Computed properties of Mn3Pd3Si2Ge (P-6)

Mn3Pd3Si2Ge was modelled from MnPdGe (P-62m) by replacing 66.7% of the Ge by Si in an ordered pattern.

Method
LDA: plane-wave DFT (VASP), gave the structure
MACE-MPA-0: machine-learned potential, relaxed for itself
PBE: plane-wave DFT (GPAW), at the LDA geometry

Computing times, on virtual CPUs of a shared server
Method | k-points | One run
LDA (VASP) | 5×5×10 | not given
PBE (GPAW) | 5×5×10 | 5.7 min on 2 CPUs
MACE-MPA-0 | n/a | under 1 s on 1 CPU
One run is the wall time to compute the 9-atom cell from scratch, at fixed geometry with those k-points, plus any analysis of its bands, orbitals and charges, which differs between methods.

The cell's proportions changed by 24% as it relaxed. The density of states is a broadened average over interpolated bands, and can be 20% or more from the value at the Fermi level itself. The formation energy's elemental references include antiferromagnetic fcc Mn. Bulk Mn3Pd3Si2Ge was computed with parallel spins. At its relaxed geometry under LDA, one antiparallel start ends about 185 meV per magnetic atom higher, and no other order was tried.

Structure
The crystal is hexagonal (P-6). Its primitive cell in extended XYZ format, in Å:
9
Lattice="6.3919 0 0 -3.1959 5.5355 0 0 0 3.4153" pbc="T T T"
Mn -1.875 3.339 1.708
Mn 1.242 2.243 1.708
Mn 0.633 5.49 1.708
Si 0 0 1.708
Si 0 3.69 0
Ge 3.196 1.845 0
Pd -0.803 1.464 0
Pd 2.33 4.108 0
Pd -1.527 5.5 0

Stability
At 0 K, MACE-MPA-0 finds it unstable, with imaginary vibration in a supercell of 18 atoms (down to 37i cm⁻¹).

Properties
Property | LDA | MACE-MPA-0 | PBE
Formation energy (eV/atom) | −0.302 | −0.409 | n/a
Spin moment per atom (μB) | 1.00 | n/a | 1.03
Volume per atom (Å³) | 13.43 | 14.39 | n/a
Bulk modulus (GPa) | n/a | 128 | n/a
Density of states within 0.4 eV of E_F (states/eV per atom) | 0.53 | n/a | 0.44

It has no band gap in LDA, and the states at the Fermi level are mainly Mn d.